Rb2Cs2Au8As3P (C222)

This crystal was derived from RbKAu4P2 (I-4) by replacing K by Cs, then replacing 75% of the P by As in an ordered pattern.

Method
The geometry is from r2SCAN (VASP, 450 eV cutoff) under symmetry constraints. Single-point runs followed with the hybrid HSE06 (VASP) and PBEsol+SOC (GPAW). Values from PBEsol (VASP) follow a separate relaxation.

Computing times, on virtual CPUs of a shared Intel Xeon server
Method | k-points | One run
r2SCAN (VASP) | 4×4×3 | not given
PBEsol (VASP) | 4×4×3 | not given
PBEsol+SOC (GPAW) | 4×4×3 | 6.4 min on 8 CPUs
HSE06 (VASP) | 2×2×2 | not given
One run is the wall time to compute the 16-atom cell from scratch, at fixed geometry with those k-points, plus any analysis of its bands, orbitals and charges, which differs between methods.

In a related crystal, the refractive index at 589 nm still moved on a denser k-mesh. The formation energy's elemental references include orthorhombic P. Optical values are for the mean permittivity over polarisations, from direct transitions, broadened by 0.1 eV or more, and lack excitons, local fields and phonons. They have a k-mesh of their own (6×6×4), which can leave them a few per cent off. For HSE06 they come from the transitions of r2SCAN, all moved by the difference between the direct gaps, which can jump by a few tenths of an eV where that gap changes its k-point or its bands. The onset of absorption is not the band gap. In tests on known crystals, it was typically 23% too low in PBEsol and 8% too low in r2SCAN, but 9% too high with the hybrid HSE06. In tests on known crystals, the index and extinction at 193 nm were typically 0.1 off, and at times 0.6. A method whose gap is too narrow can find absorption in a crystal that is really transparent at that wavelength.

Structure
The crystal is orthorhombic, C222 (No. 21), with a = 8.518 Å, b = 15.063 Å, c = 8.513 Å. Its sites are As 4k (1/4, 1/4, 0.239), 2d (0, 0, 1/2); P 2b (0, 1/2, 0); Cs 2c (0, 1/2, 1/2), 2a (0, 0, 0); Rb 4k (1/4, 3/4, 0.250); Au 8l (0.375, 0.1198, 0.121), 8l (0.124, 0.1267, 0.372).

Properties
Property | r2SCAN | HSE06 | PBEsol | PBEsol+SOC
Band gap (eV) | 1.31 | 1.68 | 0.77 | 0.94
Formation energy (eV/atom) | −0.430 | n/a | −0.299 | n/a
Volume per atom (Å³) | 34.13 | n/a | 32.79 | n/a
Onset of strong absorption (10 per μm), in eV | 1.58 | 1.89 | 1.14 | n/a
Reflectance at 589 nm (%) | 41.4 | 45.1 | 43.9 | n/a
Refractive index at 589 nm | 3.00 | 4.37 | 2.81 | n/a
Extinction coefficient at 193 nm | 1.11 | 1.05 | 1.18 | n/a

In r2SCAN the gap is nearly direct in this ordered cell; the valence edge is mainly Au d and Au s.

Stability
At 0 K, the machine-learned potential PET-OMAD-S finds no imaginary vibration at the zone centre.